Relaxed structures: BaLaNO

One point defect at a time was put into BaLaNO: N vacancy; La vacancy; F interstitial. The perfect cell has 32 atoms. Its lattice was held, and the atoms relaxed.

BaLaNO (Pmc21), relaxed in r2SCAN:
{"group": "Pmc2_1", "cell": {"a": 4.342, "b": 7.519, "c": 5.768}, "sites": [["Ba", "2a", 0, 0.1708, 0.9776], ["La", "2b", 0.5, 0.3404, 0.4857], ["N", "2b", 0.5, 0.3583, 0.8977], ["O", "2a", 0, 0.1932, 0.4468]]}

A neutral N vacancy in BaLaNO (Pmc21), 32-atom cell, spin-polarized, relaxed in r2SCAN:
31
Lattice="0 7.5187 5.7682 0 -7.5187 5.7682 8.6831 0 5.7682" pbc="T T T"
La 2.191 -2.585 5.835
La 2.151 4.934 5.835
Ba 0.039 -6.299 5.928
Ba 0.034 1.229 5.872
Ba 4.302 1.22 5.928
O 0.08 -1.425 6.032
O 4.343 -1.505 6.092
N 2.211 -4.865 6.354
N 2.131 2.654 6.354
La 6.512 2.524 8.591
La 2.148 -4.941 8.736
La 2.194 2.578 8.736
Ba 4.343 -1.339 8.79
Ba 8.681 -1.339 8.79
Ba 4.379 6.312 8.756
O 4.385 1.42 8.941
O 8.639 1.42 8.941
O 4.294 -5.969 9.022
O 0.047 1.55 9.022
La 6.512 -5.016 9.097
N 2.132 -2.67 9.216
N 6.512 4.745 9.247
N 2.209 4.848 9.216
N 6.512 -2.738 9.352
La 6.512 5.169 11.486
Ba 4.307 1.229 11.64
La 6.512 -2.442 11.661
O 4.261 -1.425 11.8
O 8.681 6.014 11.86
N 6.512 -4.769 11.952
Ba 8.646 -1.206 14.524

A neutral N vacancy in BaLaNO (Pmc21), 32-atom cell, spin-polarized, relaxed in PBEsol:
31
Lattice="0 7.4384 5.7246 0 -7.4384 5.7246 8.5797 0 5.7246" pbc="T T T"
Ba 0.001 -1.311 2.985
La 2.163 -2.55 5.796
Ba 0.028 1.216 5.815
La 2.127 4.888 5.796
Ba 0.06 -6.237 5.879
Ba 4.23 1.202 5.879
O 4.315 -1.495 6.022
O 0.071 -1.405 6.008
N 2.196 -4.819 6.32
N 2.094 2.62 6.32
La 6.435 2.505 8.502
La 2.136 -4.917 8.68
Ba 4.289 -1.311 8.709
La 2.154 2.521 8.68
Ba 4.295 6.233 8.692
O 4.347 1.426 8.867
O 8.523 1.426 8.867
O 4.28 -5.923 8.975
La 6.435 -4.922 9.035
O 0.009 1.515 8.975
N 2.123 -2.664 9.162
N 6.435 4.731 9.159
N 2.167 4.774 9.162
N 6.435 -2.65 9.3
La 6.435 5.063 11.407
Ba 4.262 1.216 11.54
La 6.435 -2.394 11.59
O 4.219 -1.405 11.732
O 8.555 5.943 11.747
N 6.435 -4.73 11.796
Ba 8.575 -1.206 14.417

A neutral La vacancy in BaLaNO (Pmc21), 32-atom cell, spin-polarized, relaxed in r2SCAN:
31
Lattice="0 7.5187 5.7682 0 -7.5187 5.7682 8.6831 0 5.7682" pbc="T T T"
Ba 0.198 -1.069 3.013
N 2.219 -2.696 3.544
Ba 4.418 1.313 5.679
La 2.144 -2.57 5.841
La 2.197 4.948 5.841
O 4.274 -1.396 6.152
O 0.068 6.123 6.152
N 2.1 -4.859 6.306
N 2.241 2.659 6.306
La 2.015 -4.993 8.743
La 2.326 2.526 8.743
N 6.512 -2.268 8.836
Ba 4.144 -1.069 8.781
Ba 4.394 6.099 8.771
O 3.789 -6.439 8.936
O 0.552 1.08 8.936
La 6.512 2.605 8.969
O 4.402 1.496 9.144
O 8.622 1.496 9.144
N 2.123 -2.696 9.313
N 6.512 4.908 9.667
La 6.512 -2.664 11.167
Ba 8.606 -6.206 11.448
N 6.512 2.694 11.489
O 4.448 -1.514 11.711
O 8.576 -1.514 11.711
Ba 4.372 1.269 11.946
Ba 8.652 1.269 11.946
La 6.512 5.001 11.992
N 6.512 -4.665 12.233
Ba 8.631 -1.419 14.539

A neutral La vacancy in BaLaNO (Pmc21), 32-atom cell, spin-polarized, relaxed in PBEsol:
31
Lattice="0 7.4384 5.7246 0 -7.4384 5.7246 8.5797 0 5.7246" pbc="T T T"
Ba 0.186 -1.064 2.978
N 2.183 -2.669 3.517
Ba 4.367 1.286 5.64
La 2.116 -2.538 5.8
La 2.174 4.9 5.8
O 4.213 -1.382 6.095
O 0.077 6.057 6.095
N 2.077 -4.817 6.257
N 2.213 2.622 6.257
N 6.435 2.81 6.462
La 1.996 -4.944 8.684
Ba 4.104 -1.064 8.703
La 2.294 2.494 8.684
Ba 4.335 6.039 8.688
N 6.435 -2.23 8.776
O 3.766 -6.36 8.886
O 0.523 1.078 8.886
La 6.435 2.583 8.924
O 4.343 1.472 9.11
O 8.526 1.472 9.11
N 2.106 -2.669 9.242
N 6.435 4.895 9.579
La 6.435 -2.631 11.077
Ba 8.503 -6.152 11.364
N 6.435 2.671 11.358
O 4.401 -1.502 11.612
O 8.469 -1.502 11.612
Ba 4.334 1.262 11.847
Ba 8.535 1.262 11.847
La 6.435 4.936 11.878
Ba 8.535 -1.399 14.413

A neutral F interstitial in BaLaNO (Pmc21), 32-atom cell, spin-polarized, relaxed in r2SCAN:
33
Lattice="0 7.5187 5.7682 0 -7.5187 5.7682 8.6831 0 5.7682" pbc="T T T"
Ba 0.078 -1.234 2.944
N 2.171 -2.683 3.532
Ba 0.099 -6.293 5.941
La 2.171 -2.457 5.873
Ba 0.017 1.315 5.912
Ba 4.325 1.315 5.912
La 2.171 5.04 5.871
O 4.362 -1.384 6.081
N 2.171 -4.673 6.347
N 6.551 2.617 6.367
N 2.171 2.77 6.433
F 2.171 7.396 7.278
La 2.171 -4.971 8.695
La 6.536 -4.984 8.734
La 6.489 2.535 8.734
Ba 4.264 6.285 8.712
Ba 4.375 -1.308 8.818
La 2.171 2.588 8.787
O 4.364 -6.014 9.016
O 0.024 1.426 8.999
O 4.317 1.426 8.999
O 8.661 1.504 9.016
N 6.563 -2.717 9.206
N 6.461 4.801 9.206
N 2.171 -2.687 9.271
La 6.578 -2.606 11.588
La 6.447 4.913 11.588
O 4.472 -1.541 11.715
Ba 4.243 1.226 11.709
O 8.553 5.978 11.715
O 8.663 -1.384 11.85
N 6.473 2.617 12.135
Ba 8.65 -1.308 14.586

A neutral F interstitial in BaLaNO (Pmc21), 32-atom cell, spin-polarized, relaxed in PBEsol:
33
Lattice="0 7.4384 5.7246 0 -7.4384 5.7246 8.5797 0 5.7246" pbc="T T T"
Ba 0.073 -1.222 2.91
N 2.145 -2.641 3.508
La 2.145 -2.418 5.83
La 2.145 4.991 5.831
Ba 0.095 -6.223 5.888
Ba 0.018 1.304 5.859
Ba 4.271 1.304 5.859
O 4.307 -1.363 6.043
N 2.145 -4.628 6.294
N 6.473 2.587 6.316
N 2.145 2.731 6.393
F 2.145 7.319 7.219
La 2.145 -4.926 8.627
Ba 4.216 6.216 8.634
La 6.459 -4.937 8.673
Ba 4.321 -1.297 8.748
La 6.411 2.501 8.673
La 2.145 2.555 8.728
O 0.025 1.409 8.941
O 4.265 1.409 8.941
O 4.311 -5.956 8.953
O 8.559 1.482 8.953
N 6.484 -2.685 9.135
N 6.385 4.753 9.135
N 2.145 -2.659 9.205
La 6.503 -2.575 11.505
La 6.366 4.864 11.505
O 4.414 -1.523 11.621
Ba 4.195 1.215 11.612
O 8.455 5.915 11.621
O 8.562 -1.363 11.768
N 6.397 2.587 12.041
Ba 8.548 -1.297 14.472
